Cr4MnVO8 (F-43m)

Cr4MnVO8 was derived from Cr2VO4 (Fd-3m) by replacing 50% of the V by Mn in an ordered pattern.

Method
We optimised the atoms and lattice with plane-wave PBEsol in GPAW, keeping the symmetry. We then ran TPSS (VASP) on the result. For comparison we relaxed it with the machine-learned potential PET-OMat-S.

Computing times, on virtual CPUs of a shared server
Method | k-points | One run
PBEsol (GPAW) | 6×6×6 | 2 min on 8 CPUs
TPSS (VASP) | 6×6×6 | not given
PET-OMat-S | n/a | under 1 s on 1 CPU
One run is the wall time to compute the 14-atom cell from scratch, at fixed geometry with those k-points, plus any analysis of its bands, orbitals and charges, which differs between methods.

The density of states is a broadened average over interpolated bands, and can be 20% or more from the value at the Fermi level itself. The orbitals' densities at the program's own Fermi level add up to more than the PBEsol density of states. Two such values in three are over 10% too low, and some by half. PBEsol often misses the gap of magnetic compounds like this one. Bulk Cr4MnVO8 was computed with parallel spins. At its relaxed geometry under PBEsol, one antiparallel start ends about 30 meV per magnetic atom lower, so the moment, gap and stability given are not the ground state's.

Structure
The crystal is cubic (F-43m). Its primitive cell in POSCAR format:
Cr4MnVO8
1.0
0 4.1843 4.1843
4.1843 0 4.1843
4.1843 4.1843 0
O Mn V Cr
8 1 1 4
Direct
0.9037 0.3654 0.3654
0.888 0.888 0.3359
0.3654 0.9037 0.3654
0.3654 0.3654 0.3654
0.888 0.888 0.888
0.888 0.3359 0.888
0.3654 0.3654 0.9037
0.3359 0.888 0.888
0.75 0.75 0.75
0.5 0.5 0.5
0.6256 0.1248 0.1248
0.1248 0.1248 0.1248
0.1248 0.1248 0.6256
0.1248 0.6256 0.1248

Stability
At 0 K, PET-OMat-S finds no imaginary vibration at the zone centre. Its PBEsol energy of mixing from Cr2VO4 and Cr2MnO4 in the Fd-3m structure is +4 meV/atom.

Properties
Property | PBEsol | PET-OMat-S | TPSS
Spin moment per atom (μB) | 1.35 | n/a | 1.14
Volume per atom (Å³) | 10.47 | 11.33 | n/a
Bulk modulus (GPa) | n/a | 153 | n/a
Density of states within 0.4 eV of E_F (states/eV per atom) | 0.33 | n/a | 0.35

It has no band gap in PBEsol, and the states at the Fermi level are mainly Cr d and V d.